Crystal record: MoRuSi (Pnma)

MoRuSi was derived from MoCoSi (Pnma) by replacing Co by Ru.

Structure relaxed by r2SCAN in our DFT code. Also run on that structure: the hybrid HSE06 (our DFT code) and the hybrid HSEsol+SOC (our DFT code). Relaxed separately: PBEsol (our DFT code).

Computing times, on virtual CPUs of a shared AMD EPYC server
Method | k-points | One run
r2SCAN (our DFT code) | 5×9×5 | 69 s on 1 CPU
r2SCAN (VASP) | 5×9×5 | not given
PBEsol (our DFT code) | 5×9×5 | 40 s on 1 CPU
mBEEF (VASP) | 5×9×5 | not given
HSE06 (our DFT code) | 5×9×5 | 2.1 min on 8 CPUs
HSEsol+SOC (our DFT code) | 5×9×5 | 3.8 min on 16 CPUs
One run is the wall time to compute the 12-atom cell from scratch, at fixed geometry with those k-points, plus any analysis of its bands, orbitals and charges, which differs between methods.

HSE06 tends to make a metal's bands too wide and its moments too large, so a GGA is often nearer to measurement. HSEsol+SOC tends to make a metal's bands too wide and its moments too large, so a GGA is often nearer to measurement. HSEsol is HSE06's screened hybrid on PBEsol in place of PBE. The density of states is a broadened average over interpolated bands, and can be 20% or more from the value at the Fermi level itself.

{"space_group": "Pnma (No. 62)", "abc_angstrom": [6.239, 3.762, 7.124], "angles": [90, 90, 90], "sites": [["Si", "4c", 0.2678, 0.25, 0.1233], ["Ru", "4c", 0.1478, 0.25, 0.4389], ["Mo", "4c", 0.0224, 0.25, 0.8244]]}

Property | Method and value
Formation energy (eV/atom) | r2SCAN gives −0.404, PBEsol gives −0.429
Volume per atom (Å³) | r2SCAN gives 13.93, PBEsol gives 13.78
Bulk modulus (GPa) | PBEsol gives 268
Density of states within 0.4 eV of E_F (states/eV per atom) | r2SCAN gives 0.73, HSE06 gives 0.44, PBEsol gives 0.83, HSEsol+SOC gives 0.45
Shear modulus (GPa) | PBEsol gives 83
Debye temperature from elasticity (K) | PBEsol gives 424

It has no band gap in r2SCAN, and the states at the Fermi level are mainly Mo d and Ru d. It has none in HSE06 or HSEsol+SOC either.

At 0 K, the machine-learned potential PET-OMat-S finds no imaginary vibration in a supercell of 48 atoms.